Relaxed structures: Zr2CN

In Zr2CN, every Zr atom was replaced by Sc, Ti, In or Hf. Each began in the structure of Zr2CN, and the atoms and the lattice relaxed within its symmetry.

In2CN (P4/mmm), held on the lattice of Zr2CN, relaxed in PBE (VASP):
{"group": "P4/mmm", "cell": {"a": 3.291, "c": 4.651}, "sites": [["C", "1a", 0, 0, 0], ["In", "1b", 0, 0, 0.5], ["In", "1c", 0.5, 0.5, 0], ["N", "1d", 0.5, 0.5, 0.5]]}
